Relaxed structures: W6RhPt

Biaxial strain was applied to W6RhPt in the (001) plane. Positive strain is tensile. The atoms and the rest of the lattice relaxed, so that the only stress is the imposed one.

W6RhPt (P4/mmm), -2% biaxial strain in the (001) plane, relaxed in r2SCAN (VASP):
{"group": "P4/mmm", "cell": {"a": 3.881, "c": 8.16}, "sites": [["Pt", "1b", 0, 0, 0.5], ["Rh", "1a", 0, 0, 0], ["W", "1c", 0.5, 0.5, 0], ["W", "1d", 0.5, 0.5, 0.5], ["W", "4i", 0, 0.5, 0.2494]]}

W6RhPt (P4/mmm), -2% biaxial strain in the (001) plane, relaxed in PBEsol (VASP):
{"group": "P4/mmm", "cell": {"a": 3.861, "c": 8.102}, "sites": [["Pt", "1b", 0, 0, 0.5], ["Rh", "1a", 0, 0, 0], ["W", "1c", 0.5, 0.5, 0], ["W", "1d", 0.5, 0.5, 0.5], ["W", "4i", 0, 0.5, 0.2492]]}

W6RhPt (P4/mmm), -1% biaxial strain in the (001) plane, relaxed in r2SCAN (VASP):
{"group": "P4/mmm", "cell": {"a": 3.92, "c": 8.043}, "sites": [["Pt", "1b", 0, 0, 0.5], ["Rh", "1a", 0, 0, 0], ["W", "1c", 0.5, 0.5, 0], ["W", "1d", 0.5, 0.5, 0.5], ["W", "4i", 0, 0.5, 0.2489]]}

W6RhPt (P4/mmm), -1% biaxial strain in the (001) plane, relaxed in PBEsol (VASP):
{"group": "P4/mmm", "cell": {"a": 3.901, "c": 7.991}, "sites": [["Pt", "1b", 0, 0, 0.5], ["Rh", "1a", 0, 0, 0], ["W", "1c", 0.5, 0.5, 0], ["W", "1d", 0.5, 0.5, 0.5], ["W", "4i", 0, 0.5, 0.2487]]}

W6RhPt (P4/mmm), +1% biaxial strain in the (001) plane, relaxed in r2SCAN (VASP):
{"group": "P4/mmm", "cell": {"a": 4.0, "c": 7.815}, "sites": [["Pt", "1b", 0, 0, 0.5], ["Rh", "1a", 0, 0, 0], ["W", "1c", 0.5, 0.5, 0], ["W", "1d", 0.5, 0.5, 0.5], ["W", "4i", 0, 0.5, 0.2479]]}

W6RhPt (P4/mmm), +1% biaxial strain in the (001) plane, relaxed in PBEsol (VASP):
{"group": "P4/mmm", "cell": {"a": 3.98, "c": 7.775}, "sites": [["Pt", "1b", 0, 0, 0.5], ["Rh", "1a", 0, 0, 0], ["W", "1c", 0.5, 0.5, 0], ["W", "1d", 0.5, 0.5, 0.5], ["W", "4i", 0, 0.5, 0.2479]]}

W6RhPt (P4/mmm), +2% biaxial strain in the (001) plane, relaxed in r2SCAN (VASP):
{"group": "P4/mmm", "cell": {"a": 4.039, "c": 7.694}, "sites": [["Pt", "1b", 0, 0, 0.5], ["Rh", "1a", 0, 0, 0], ["W", "1c", 0.5, 0.5, 0], ["W", "1d", 0.5, 0.5, 0.5], ["W", "4i", 0, 0.5, 0.2476]]}

W6RhPt (P4/mmm), +2% biaxial strain in the (001) plane, relaxed in PBEsol (VASP):
{"group": "P4/mmm", "cell": {"a": 4.019, "c": 7.661}, "sites": [["Pt", "1b", 0, 0, 0.5], ["Rh", "1a", 0, 0, 0], ["W", "1c", 0.5, 0.5, 0], ["W", "1d", 0.5, 0.5, 0.5], ["W", "4i", 0, 0.5, 0.2476]]}

W6RhPt (P4/mmm), +2% biaxial strain in the (001) plane, other dimensions held, relaxed in r2SCAN (VASP):
{"group": "P4/mmm", "cell": {"a": 4.039, "c": 7.929}, "sites": [["Pt", "1b", 0, 0, 0.5], ["Rh", "1a", 0, 0, 0], ["W", "1c", 0.5, 0.5, 0], ["W", "1d", 0.5, 0.5, 0.5], ["W", "4i", 0, 0.5, 0.2481]]}

W6RhPt (P4/mmm), +2% biaxial strain in the (001) plane, other dimensions held, relaxed in PBEsol (VASP):
{"group": "P4/mmm", "cell": {"a": 4.019, "c": 7.88}, "sites": [["Pt", "1b", 0, 0, 0.5], ["Rh", "1a", 0, 0, 0], ["W", "1c", 0.5, 0.5, 0], ["W", "1d", 0.5, 0.5, 0.5], ["W", "4i", 0, 0.5, 0.248]]}
